Relaxed structures: Co2HfSi2

In Co2HfSi2, a fraction x of the Si atoms was replaced by Ge. Every composition used one cell of 10 atoms with 4 of these sites, and the atoms and the lattice relaxed.

Co2HfSi2 (Fmmm), relaxed in r2SCAN (our DFT code):
{"group": "Fmmm", "cell": {"a": 5.232, "b": 5.233, "c": 9.547}, "sites": [["Co", "8f", 0.25, 0.25, 0.25], ["Hf", "4a", 0, 0, 0], ["Si", "8i", 0, 0, 0.3782]]}

Co2HfSi2 (started in Fmmm), relaxed in PBEsol (our DFT code) (doubtful: it relaxed to a cell whose proportions differ from the given one's by over 8%):
{"group": "I4/mmm", "cell": {"a": 3.689, "c": 9.532}, "sites": [["Co", "4d", 0, 0.5, 0.25], ["Hf", "2a", 0, 0, 0], ["Si", "4e", 0, 0, 0.3785]]}

Co2HfSi2 (started in Fmmm), relaxed in N12 (VASP):
{"group": "I4/mmm", "cell": {"a": 3.693, "c": 9.516}, "sites": [["Co", "4d", 0, 0.5, 0.25], ["Hf", "2a", 0, 0, 0], ["Si", "4e", 0, 0, 0.3791]]}

Co2HfSi2 (Fmmm), relaxed in HSE06 (our DFT code):
{"group": "Fmmm", "cell": {"a": 5.229, "b": 5.229, "c": 9.487}, "sites": [["Co", "8f", 0.25, 0.25, 0.25], ["Hf", "4a", 0, 0, 0], ["Si", "8i", 0, 0, 0.3767]]}

Co4Hf2Si3Ge (Amm2), relaxed in N12 (VASP):
{"group": "Amm2", "cell": {"a": 5.243, "b": 5.24, "c": 9.603}, "sites": [["Co", "8f", 0.2536, 0.2494, 0.2523], ["Ge", "2a", 0, 0, 0.617], ["Hf", "2a", 0, 0, 0.9992], ["Hf", "2b", 0.5, 0, 0.498], ["Si", "2a", 0, 0, 0.3738], ["Si", "2b", 0.5, 0, 0.1214], ["Si", "2b", 0.5, 0, 0.8814]]}

Co4Hf2Si3Ge (Amm2), relaxed in HSE06 (our DFT code):
{"group": "Amm2", "cell": {"a": 5.258, "b": 5.257, "c": 9.581}, "sites": [["Co", "8f", 0.2538, 0.2487, 0.747], ["Ge", "2a", 0, 0, 0.3814], ["Hf", "2a", 0, 0, 0.0019], ["Hf", "2b", 0.5, 0, 0.5033], ["Si", "2a", 0, 0, 0.6286], ["Si", "2b", 0.5, 0, 0.121], ["Si", "2b", 0.5, 0, 0.8758]]}

Co2HfSiGe (Cmcm), relaxed in PBEsol (our DFT code) (doubtful: it relaxed to a cell whose proportions differ from the given one's by over 8%):
{"group": "Cmcm", "cell": {"a": 5.275, "b": 9.701, "c": 5.27}, "sites": [["Co", "8e", 0.2481, 0, 0], ["Ge", "4c", 0, 0.3649, 0.25], ["Hf", "4c", 0, 0.2478, 0.75], ["Si", "4c", 0, 0.1223, 0.25]]}

Co2HfSiGe (Cmcm), relaxed in N12 (VASP):
{"group": "Cmcm", "cell": {"a": 5.262, "b": 9.688, "c": 5.261}, "sites": [["Co", "8e", 0.2485, 0, 0], ["Ge", "4c", 0, 0.365, 0.25], ["Hf", "4c", 0, 0.2486, 0.75], ["Si", "4c", 0, 0.1234, 0.25]]}

Co2HfSiGe (Cmcm), relaxed in HSE06 (our DFT code):
{"group": "Cmcm", "cell": {"a": 5.291, "b": 9.667, "c": 5.284}, "sites": [["Co", "8e", 0.2468, 0, 0], ["Ge", "4c", 0, 0.3667, 0.25], ["Hf", "4c", 0, 0.2484, 0.75], ["Si", "4c", 0, 0.1208, 0.25]]}

Co4Hf2SiGe3 (Amm2), relaxed in PBEsol (our DFT code) (doubtful: it relaxed to a cell whose proportions differ from the given one's by over 8%):
{"group": "Amm2", "cell": {"a": 5.298, "b": 5.295, "c": 9.805}, "sites": [["Co", "8f", 0.2453, 0.2488, 0.2531], ["Ge", "2a", 0, 0, 0.6158], ["Ge", "2b", 0.5, 0, 0.1233], ["Ge", "2b", 0.5, 0, 0.8797], ["Hf", "2a", 0, 0, 0.9981], ["Hf", "2b", 0.5, 0, 0.4956], ["Si", "2a", 0, 0, 0.3752]]}

Co4Hf2SiGe3 (Amm2), relaxed in N12 (VASP):
{"group": "Amm2", "cell": {"a": 5.281, "b": 5.278, "c": 9.79}, "sites": [["Co", "8f", 0.2458, 0.2492, 0.2525], ["Ge", "2a", 0, 0, 0.6155], ["Ge", "2b", 0.5, 0, 0.1227], ["Ge", "2b", 0.5, 0, 0.8799], ["Hf", "2a", 0, 0, 0.9988], ["Hf", "2b", 0.5, 0, 0.4973], ["Si", "2a", 0, 0, 0.3759]]}

Co4Hf2SiGe3 (Amm2), relaxed in HSE06 (our DFT code):
{"group": "Amm2", "cell": {"a": 5.315, "b": 5.312, "c": 9.774}, "sites": [["Co", "8f", 0.2452, 0.248, 0.7466], ["Ge", "2a", 0, 0, 0.3824], ["Ge", "2b", 0.5, 0, 0.1219], ["Ge", "2b", 0.5, 0, 0.8755], ["Hf", "2a", 0, 0, 0.0026], ["Hf", "2b", 0.5, 0, 0.5045], ["Si", "2a", 0, 0, 0.6267]]}

Co2HfGe2 (Fmmm), relaxed in r2SCAN (our DFT code):
{"group": "Fmmm", "cell": {"a": 5.34, "b": 5.341, "c": 9.934}, "sites": [["Co", "8f", 0.25, 0.25, 0.25], ["Ge", "8i", 0, 0, 0.3788], ["Hf", "4a", 0, 0, 0]]}

Co2HfGe2 (Fmmm), relaxed in PBEsol (our DFT code) (doubtful: it relaxed to a cell whose proportions differ from the given one's by over 8%):
{"group": "Fmmm", "cell": {"a": 5.321, "b": 5.321, "c": 9.903}, "sites": [["Co", "8f", 0.25, 0.25, 0.25], ["Ge", "8i", 0, 0, 0.3791], ["Hf", "4a", 0, 0, 0]]}

Co2HfGe2 (started in Fmmm), relaxed in N12 (VASP):
{"group": "I4/mmm", "cell": {"a": 3.745, "c": 9.891}, "sites": [["Co", "4d", 0, 0.5, 0.25], ["Ge", "4e", 0, 0, 0.3796], ["Hf", "2a", 0, 0, 0]]}

Co2HfGe2 (started in Fmmm), relaxed in HSE06 (our DFT code):
{"group": "I4/mmm", "cell": {"a": 3.776, "c": 9.875}, "sites": [["Co", "4d", 0, 0.5, 0.25], ["Ge", "4e", 0, 0, 0.3775], ["Hf", "2a", 0, 0, 0]]}
